Relaxed structures: AgInO2

Biaxial strain was applied to AgInO2 in the (0001) plane. Positive strain is tensile. The atoms and the rest of the lattice relaxed, so that the only stress is the imposed one.

AgInO2 (R-3m), -1% biaxial strain in the (0001) plane, relaxed in PBEsol (Quantum ESPRESSO):
{"group": "R-3m", "cell": {"a": 3.242, "c": 18.937}, "sites": [["Ag", "3a", 0, 0, 0], ["In", "3b", 0, 0, 0.5], ["O", "6c", 0, 0, 0.1092]]}

AgInO2 (R-3m), -0.5% biaxial strain in the (0001) plane, relaxed in PBEsol (Quantum ESPRESSO):
{"group": "R-3m", "cell": {"a": 3.258, "c": 18.884}, "sites": [["Ag", "3a", 0, 0, 0], ["In", "3b", 0, 0, 0.5], ["O", "6c", 0, 0, 0.1094]]}

AgInO2 (R-3m), +0.5% biaxial strain in the (0001) plane, relaxed in PBEsol (Quantum ESPRESSO):
{"group": "R-3m", "cell": {"a": 3.291, "c": 18.778}, "sites": [["Ag", "3a", 0, 0, 0], ["In", "3b", 0, 0, 0.5], ["O", "6c", 0, 0, 0.11]]}

AgInO2 (R-3m), +1% biaxial strain in the (0001) plane, relaxed in PBEsol (Quantum ESPRESSO):
{"group": "R-3m", "cell": {"a": 3.307, "c": 18.725}, "sites": [["Ag", "3a", 0, 0, 0], ["In", "3b", 0, 0, 0.5], ["O", "6c", 0, 0, 0.1103]]}

AgInO2 (R-3m), +1% biaxial strain in the (0001) plane, other dimensions held, relaxed in PBEsol (Quantum ESPRESSO):
{"group": "R-3m", "cell": {"a": 3.307, "c": 18.831}, "sites": [["Ag", "3a", 0, 0, 0], ["In", "3b", 0, 0, 0.5], ["O", "6c", 0, 0, 0.1101]]}
